Relaxed structures: La2GaN3

In La2GaN3, one Ga atom in 4 was replaced by Zn or Ge. All runs used one cell of 24 atoms, in which the atoms and the lattice relaxed.

La2GaN3 (C2/c), relaxed in r2SCAN (our DFT code):
{"group": "C2/c", "cell": {"a": 5.713, "b": 10.932, "c": 11.993, "beta": 93.48}, "sites": [["Ga", "8f", 0.2308, 0.4985, 0.3373], ["La", "8f", 0.2392, 0.1053, 0.4251], ["La", "8f", 0.2395, 0.2068, 0.8491], ["N", "4e", 0, 0.0074, 0.75], ["N", "4e", 0, 0.4018, 0.75], ["N", "8f", 0.1742, 0.3229, 0.3703], ["N", "8f", 0.2179, 0.1005, 0.0286]]}

La2GaN3 (C2/c), relaxed in SG4 (VASP):
{"group": "C2/c", "cell": {"a": 5.627, "b": 10.843, "c": 11.889, "beta": 93.78}, "sites": [["Ga", "8f", 0.2296, 0.4984, 0.3378], ["La", "8f", 0.2374, 0.207, 0.8483], ["La", "8f", 0.24, 0.1052, 0.4253], ["N", "4e", 0, 0.0086, 0.75], ["N", "4e", 0, 0.3974, 0.75], ["N", "8f", 0.175, 0.3214, 0.3704], ["N", "8f", 0.2178, 0.1008, 0.0269]]}

La2GaN3 (C2/c), relaxed in LC-ωPBE (our DFT code):
{"group": "C2/c", "cell": {"a": 5.659, "b": 10.871, "c": 11.912, "beta": 93.51}, "sites": [["Ga", "8f", 0.2315, 0.4985, 0.8372], ["La", "8f", 0.2387, 0.2071, 0.3487], ["La", "8f", 0.2398, 0.105, 0.9254], ["N", "4e", 0, 0.0058, 0.25], ["N", "4e", 0, 0.4028, 0.25], ["N", "8f", 0.1761, 0.3235, 0.8697], ["N", "8f", 0.2205, 0.1, 0.5288]]}

Zn substituting for Ga in La2GaN3 (C2/c), 1 in 4, spin-polarized, relaxed in r2SCAN (our DFT code):
24
Lattice="5.6959 -0.0148 -0.0412 2.8339 5.4893 -0.0297 -0.8248 -0.0182 11.9431" pbc="T T T"
N 1.34 1.105 0.346
La 4.251 1.156 0.884
N 4.608 3.543 1.495
La 7.062 3.248 1.78
Ga 4.237 5.45 1.904
N 2.634 1.156 2.925
N 2.641 5.389 2.925
Zn 6.696 5.42 3.966
La 3.921 3.192 4.142
N 6.358 3.438 4.393
La 1.045 1.123 5.036
N 3.889 1.12 5.608
N 3.612 4.368 6.285
La 6.674 4.285 6.767
N 1.3 1.928 7.522
La 3.771 2.245 7.741
Ga 0.98 -0.001 7.905
N 5.098 0.067 8.945
N 5.076 4.385 8.9
Ga 3.489 -0.006 9.971
La 0.67 2.261 10.115
N 3.143 1.924 10.359
La 3.475 4.306 11.003
N 6.49 4.375 11.548

Zn substituting for Ga in La2GaN3 (C2/c), 1 in 4, spin-polarized, relaxed in PBEsol (our DFT code):
24
Lattice="5.62 -0.0195 -0.0286 2.7914 5.4386 -0.0223 -0.7878 -0.015 11.8673" pbc="T T T"
N 1.257 1.09 0.302
La 4.19 1.14 0.883
N 4.52 3.497 1.507
La 6.976 3.203 1.797
Ga 4.186 5.419 1.893
N 2.582 1.17 2.926
N 2.58 5.345 2.902
Zn 6.58 5.386 3.966
La 3.864 3.137 4.12
N 6.295 3.407 4.37
La 1.013 1.104 5.015
N 3.969 1.098 5.623
N 3.593 4.316 6.24
La 6.616 4.257 6.729
N 1.318 1.92 7.463
La 3.769 2.229 7.711
Ga 1.005 0 7.851
N 5.061 0.075 8.907
N 5.031 4.306 8.854
Ga 3.455 -0.007 9.923
La 0.662 2.243 10.051
N 3.118 1.915 10.311
La 3.441 4.274 10.951
N 6.401 4.323 11.504

Ge substituting for Ga in La2GaN3 (C2/c), 1 in 4, relaxed in r2SCAN (our DFT code):
24
Lattice="5.673 0.0405 0.014 2.8755 5.5178 -0.0049 -0.7054 -0.0312 11.9757" pbc="T T T"
N 1.233 1.115 0.376
La 4.264 1.199 0.88
N 4.525 3.583 1.595
La 7.045 3.254 1.764
Ga 4.287 5.492 1.96
N 2.714 0.99 3.008
N 5.518 0.21 3.075
Ge 3.956 0.025 4.038
La 3.957 3.265 4.221
N 6.614 3.7 4.355
La 1.103 1.183 5.148
N 4.04 1.091 5.596
N 3.821 4.402 6.314
La 6.77 4.35 6.902
N 1.364 1.903 7.586
La 3.889 2.27 7.788
Ga 3.93 5.495 7.941
N 5.15 4.395 9.009
N 7.979 5.533 8.959
Ga 6.396 5.519 10.023
La 0.763 2.237 10.155
N 3.233 1.934 10.408
La 3.537 4.326 11.079
N 6.579 4.41 11.647

Ge substituting for Ga in La2GaN3 (C2/c), 1 in 4, relaxed in PBEsol (our DFT code):
24
Lattice="5.6078 0.0375 -0.0027 2.8399 5.4745 -0.0099 -0.7323 -0.0233 11.8924" pbc="T T T"
N 1.216 1.107 0.349
La 4.213 1.185 0.859
N 4.476 3.538 1.573
La 6.974 3.222 1.742
Ga 4.24 5.446 1.927
N 5.443 0.182 3.031
N 2.665 1.037 2.982
Ge 3.884 0.022 4.005
La 3.89 3.24 4.17
N 6.505 3.65 4.313
La 1.068 1.179 5.107
N 3.984 1.092 5.564
N 3.753 4.368 6.245
La 6.671 4.321 6.838
N 1.328 1.912 7.523
La 3.827 2.259 7.732
Ga 3.868 5.461 7.87
N 5.022 0.043 8.887
N 5.066 4.325 8.929
Ga 6.286 5.48 9.943
La 0.712 2.225 10.079
N 3.167 1.938 10.328
La 3.466 4.297 10.995
N 6.469 4.373 11.562

Ge substituting for Ga in La2GaN3 (C2/c), 1 in 4, relaxed in SG4 (VASP):
24
Lattice="5.5886 0.0364 -0.0044 2.8292 5.4647 -0.0119 -0.7334 -0.0257 11.8784" pbc="T T T"
N 1.216 1.107 0.347
La 4.194 1.182 0.854
N 4.454 3.53 1.569
La 6.95 3.216 1.739
Ga 4.223 5.437 1.923
N 5.424 0.184 3.029
N 2.656 1.041 2.979
Ge 3.868 0.021 3.999
La 3.875 3.231 4.162
N 6.484 3.642 4.304
La 1.064 1.174 5.102
N 3.965 1.089 5.559
N 3.739 4.358 6.234
La 6.644 4.311 6.824
N 1.315 1.907 7.515
La 3.812 2.255 7.721
Ga 3.853 5.448 7.858
N 5.004 0.03 8.878
N 5.046 4.307 8.915
Ga 6.26 5.467 9.927
La 0.705 2.22 10.065
N 3.159 1.934 10.313
La 3.455 4.288 10.981
N 6.437 4.362 11.548

Ge substituting for Ga in La2GaN3 (C2/c), 1 in 4, relaxed in HSE06 (our DFT code):
24
Lattice="5.6624 0.0387 0.0119 2.8685 5.5037 -0.0043 -0.7083 -0.0276 11.9308" pbc="T T T"
N 1.228 1.115 0.371
La 4.256 1.195 0.872
N 4.511 3.573 1.588
La 7.026 3.238 1.75
Ga 4.276 5.478 1.954
N 2.711 0.99 2.998
N 5.511 0.222 3.071
Ge 3.95 0.024 4.021
La 3.953 3.249 4.203
N 6.596 3.691 4.337
La 1.102 1.178 5.128
N 4.032 1.089 5.577
N 3.81 4.391 6.284
La 6.754 4.34 6.874
N 1.365 1.904 7.552
La 3.875 2.269 7.758
Ga 3.918 5.484 7.911
N 5.088 0.025 8.925
N 5.134 4.378 8.974
Ga 6.378 5.505 9.985
La 0.758 2.238 10.121
N 3.218 1.931 10.372
La 3.522 4.316 11.042
N 6.561 4.395 11.605
